Relaxed structures: Nb4N5

In Nb4N5, one N atom in 20 (4-fold site) was replaced by B or S. All runs used one cell of 36 atoms, in which the atoms and the lattice relaxed.

B substituting for N (4-fold site) in Nb4N5 (I4/m), 1 in 20, relaxed in r2SCAN:
{"group": "I4/m", "cell": {"a": 9.824, "c": 8.511}, "sites": [["B", "2a", 0, 0, 0], ["N", "2b", 0, 0, 0.5], ["N", "4d", 0, 0.5, 0.25], ["N", "8h", 0.102, 0.2975, 0.5], ["N", "8h", 0.1087, 0.2992, 0], ["N", "16i", 0.1103, 0.7958, 0.2514], ["Nb", "8h", 0.0913, 0.8052, 0], ["Nb", "8h", 0.0917, 0.8083, 0.5], ["Nb", "16i", 0.0879, 0.3063, 0.2499]]}

B substituting for N (4-fold site) in Nb4N5 (I4/m), 1 in 20, relaxed in PBEsol:
{"group": "I4/m", "cell": {"a": 9.723, "c": 8.504}, "sites": [["B", "2a", 0, 0, 0], ["N", "2b", 0, 0, 0.5], ["N", "4d", 0, 0.5, 0.25], ["N", "8h", 0.1, 0.2996, 0.5], ["N", "8h", 0.1067, 0.3008, 0], ["N", "16i", 0.1091, 0.7979, 0.2512], ["Nb", "8h", 0.0932, 0.8015, 0], ["Nb", "8h", 0.0937, 0.8066, 0.5], ["Nb", "16i", 0.0887, 0.3053, 0.2499]]}

B substituting for N (4-fold site) in Nb4N5 (I4/m), 1 in 20, relaxed in r2SCAN+D3(BJ):
{"group": "I4/m", "cell": {"a": 9.784, "c": 8.493}, "sites": [["B", "2a", 0, 0, 0], ["N", "2b", 0, 0, 0.5], ["N", "4d", 0, 0.5, 0.25], ["N", "8h", 0.1018, 0.2981, 0.5], ["N", "8h", 0.1085, 0.2997, 0], ["N", "16i", 0.1101, 0.7963, 0.2514], ["Nb", "8h", 0.0915, 0.8049, 0], ["Nb", "8h", 0.092, 0.8081, 0.5], ["Nb", "16i", 0.088, 0.3061, 0.2499]]}

B substituting for N (4-fold site) in Nb4N5 (I4/m), 1 in 20, relaxed in HSE06:
{"group": "I4/m", "cell": {"a": 9.757, "c": 8.466}, "sites": [["B", "2a", 0, 0, 0], ["N", "2b", 0, 0, 0.5], ["N", "4d", 0, 0.5, 0.25], ["N", "8h", 0.1025, 0.2979, 0.5], ["N", "8h", 0.1088, 0.2998, 0], ["N", "16i", 0.1106, 0.7962, 0.2514], ["Nb", "8h", 0.0914, 0.805, 0], ["Nb", "8h", 0.0915, 0.8081, 0.5], ["Nb", "16i", 0.0877, 0.3061, 0.2499]]}

S substituting for N (4-fold site) in Nb4N5 (I4/m), 1 in 20, relaxed in r2SCAN:
{"group": "I4/m", "cell": {"a": 9.866, "c": 8.559}, "sites": [["N", "2b", 0, 0, 0.5], ["N", "4d", 0, 0.5, 0.25], ["N", "8h", 0.1009, 0.2941, 0.5], ["N", "8h", 0.1073, 0.3037, 0], ["N", "16i", 0.1104, 0.7957, 0.2525], ["Nb", "8h", 0.087, 0.8059, 0.5], ["Nb", "8h", 0.1002, 0.7815, 0], ["Nb", "16i", 0.0878, 0.3076, 0.2443], ["S", "2a", 0, 0, 0]]}

S substituting for N (4-fold site) in Nb4N5 (I4/m), 1 in 20, relaxed in PBEsol:
{"group": "I4/m", "cell": {"a": 9.782, "c": 8.525}, "sites": [["N", "2b", 0, 0, 0.5], ["N", "4d", 0, 0.5, 0.25], ["N", "8h", 0.0987, 0.2962, 0.5], ["N", "8h", 0.1054, 0.305, 0], ["N", "16i", 0.1096, 0.7971, 0.2517], ["Nb", "8h", 0.0893, 0.8054, 0.5], ["Nb", "8h", 0.1019, 0.7827, 0], ["Nb", "16i", 0.0885, 0.3066, 0.2452], ["S", "2a", 0, 0, 0]]}

S substituting for N (4-fold site) in Nb4N5 (I4/m), 1 in 20, relaxed in r2SCAN+D3(BJ):
{"group": "I4/m", "cell": {"a": 9.827, "c": 8.536}, "sites": [["N", "2b", 0, 0, 0.5], ["N", "4d", 0, 0.5, 0.25], ["N", "8h", 0.1005, 0.2947, 0.5], ["N", "8h", 0.1072, 0.3041, 0], ["N", "16i", 0.1102, 0.7963, 0.2523], ["Nb", "8h", 0.0874, 0.8059, 0.5], ["Nb", "8h", 0.1, 0.7822, 0], ["Nb", "16i", 0.0879, 0.3073, 0.2447], ["S", "2a", 0, 0, 0]]}

S substituting for N (4-fold site) in Nb4N5 (I4/m), 1 in 20, relaxed in HSE06:
{"group": "I4/m", "cell": {"a": 9.795, "c": 8.51}, "sites": [["N", "2b", 0, 0, 0.5], ["N", "4d", 0, 0.5, 0.25], ["N", "8h", 0.1014, 0.2947, 0.5], ["N", "8h", 0.1078, 0.3052, 0], ["N", "16i", 0.1102, 0.7965, 0.2526], ["Nb", "8h", 0.0868, 0.806, 0.5], ["Nb", "8h", 0.0992, 0.7828, 0], ["Nb", "16i", 0.0879, 0.3075, 0.2446], ["S", "2a", 0, 0, 0]]}
